Relaxed structures: ZrSnSe4

A uniaxial stress strained ZrSnSe4 along [001]. Positive strain is tensile. Indices refer to the conventional cell of the ordered crystal (C2/m). On the hexagonal axes of the simpler crystal in which Zr and Sn aren't told apart, [001] is of the type <10-10>. The atoms and the rest of the lattice relaxed, so that the only stress is the imposed one.

ZrSnSe4 (C2/m), relaxed in PBE+D3(BJ) (GPAW):
{"group": "C2/m", "cell": {"a": 13.561, "b": 3.764, "c": 6.683, "beta": 118.14}, "sites": [["Se", "4i", 0.1328, 0.5, 0.9683], ["Se", "4i", 0.1332, 0, 0.4584], ["Sn", "2d", 0, 0.5, 0.5], ["Zr", "2a", 0, 0, 0]]}

ZrSnSe4 (C2/m), -1% uniaxial strain along [001], relaxed in r2SCAN+D3(BJ) (VASP):
{"group": "C2/m", "cell": {"a": 13.907, "b": 3.802, "c": 6.622, "beta": 116.86}, "sites": [["Se", "4i", 0.1271, 0.5, 0.9611], ["Se", "4i", 0.1272, 0, 0.4574], ["Sn", "2d", 0, 0.5, 0.5], ["Zr", "2a", 0, 0, 0]]}

ZrSnSe4 (C2/m), -1% uniaxial strain along [001], relaxed in PBE+D3(BJ) (GPAW):
{"group": "C2/m", "cell": {"a": 13.546, "b": 3.773, "c": 6.616, "beta": 117.66}, "sites": [["Se", "4i", 0.1328, 0.5, 0.9684], ["Se", "4i", 0.1335, 0, 0.4587], ["Sn", "2d", 0, 0.5, 0.5], ["Zr", "2a", 0, 0, 0]]}

ZrSnSe4 (C2/m), -1% uniaxial strain along [001], relaxed in LDA (SIESTA):
{"group": "C2/m", "cell": {"a": 13.266, "b": 3.758, "c": 6.599, "beta": 118.33}, "sites": [["Se", "4i", 0.1354, 0.5, 0.9733], ["Se", "4i", 0.1373, 0, 0.4594], ["Sn", "2d", 0, 0.5, 0.5], ["Zr", "2a", 0, 0, 0]]}

ZrSnSe4 (C2/m), +1% uniaxial strain along [001], relaxed in r2SCAN+D3(BJ) (VASP):
{"group": "C2/m", "cell": {"a": 13.901, "b": 3.787, "c": 6.755, "beta": 117.81}, "sites": [["Se", "4i", 0.1271, 0, 0.4569], ["Se", "4i", 0.1271, 0.5, 0.9611], ["Sn", "2d", 0, 0.5, 0.5], ["Zr", "2a", 0, 0, 0]]}

ZrSnSe4 (C2/m), +1% uniaxial strain along [001], relaxed in PBE+D3(BJ) (GPAW):
{"group": "C2/m", "cell": {"a": 13.57, "b": 3.756, "c": 6.75, "beta": 118.61}, "sites": [["Se", "4i", 0.1327, 0.5, 0.9682], ["Se", "4i", 0.133, 0, 0.4581], ["Sn", "2d", 0, 0.5, 0.5], ["Zr", "2a", 0, 0, 0]]}

ZrSnSe4 (C2/m), +1% uniaxial strain along [001], relaxed in LDA (SIESTA):
{"group": "C2/m", "cell": {"a": 13.28, "b": 3.742, "c": 6.733, "beta": 119.41}, "sites": [["Se", "4i", 0.1354, 0.5, 0.9736], ["Se", "4i", 0.1372, 0, 0.4586], ["Sn", "2d", 0, 0.5, 0.5], ["Zr", "2a", 0, 0, 0]]}

ZrSnSe4 (C2/m), +2% uniaxial strain along [001], relaxed in r2SCAN+D3(BJ) (VASP):
{"group": "C2/m", "cell": {"a": 13.901, "b": 3.78, "c": 6.822, "beta": 118.25}, "sites": [["Se", "4i", 0.127, 0, 0.4566], ["Se", "4i", 0.1271, 0.5, 0.9611], ["Sn", "2d", 0, 0.5, 0.5], ["Zr", "2a", 0, 0, 0]]}

ZrSnSe4 (C2/m), +2% uniaxial strain along [001], relaxed in PBE+D3(BJ) (GPAW):
{"group": "C2/m", "cell": {"a": 13.576, "b": 3.748, "c": 6.817, "beta": 119.08}, "sites": [["Se", "4i", 0.1327, 0.5, 0.9682], ["Se", "4i", 0.1329, 0, 0.4577], ["Sn", "2d", 0, 0.5, 0.5], ["Zr", "2a", 0, 0, 0]]}

ZrSnSe4 (C2/m), +2% uniaxial strain along [001], relaxed in LDA (SIESTA):
{"group": "C2/m", "cell": {"a": 13.295, "b": 3.734, "c": 6.8, "beta": 120.0}, "sites": [["Se", "4i", 0.1355, 0.5, 0.9743], ["Se", "4i", 0.1372, 0, 0.4583], ["Sn", "2d", 0, 0.5, 0.5], ["Zr", "2a", 0, 0, 0]]}

ZrSnSe4 (C2/m), +2% uniaxial strain along [001], other dimensions held, relaxed in r2SCAN+D3(BJ) (VASP):
{"group": "C2/m", "cell": {"a": 13.97, "b": 3.794, "c": 6.822, "beta": 117.82}, "sites": [["Se", "4i", 0.1258, 0, 0.4548], ["Se", "4i", 0.1258, 0.5, 0.9592], ["Sn", "2d", 0, 0.5, 0.5], ["Zr", "2a", 0, 0, 0]]}

ZrSnSe4 (C2/m), +2% uniaxial strain along [001], other dimensions held, relaxed in PBE+D3(BJ) (GPAW):
{"group": "C2/m", "cell": {"a": 13.621, "b": 3.764, "c": 6.817, "beta": 118.61}, "sites": [["Se", "4i", 0.1316, 0.5, 0.9662], ["Se", "4i", 0.1318, 0, 0.4557], ["Sn", "2d", 0, 0.5, 0.5], ["Zr", "2a", 0, 0, 0]]}

ZrSnSe4 (C2/m), +2% uniaxial strain along [001], other dimensions held, relaxed in LDA (SIESTA):
{"group": "C2/m", "cell": {"a": 13.335, "b": 3.749, "c": 6.799, "beta": 119.34}, "sites": [["Se", "4i", 0.1342, 0.5, 0.9714], ["Se", "4i", 0.1359, 0, 0.4556], ["Sn", "2d", 0, 0.5, 0.5], ["Zr", "2a", 0, 0, 0]]}
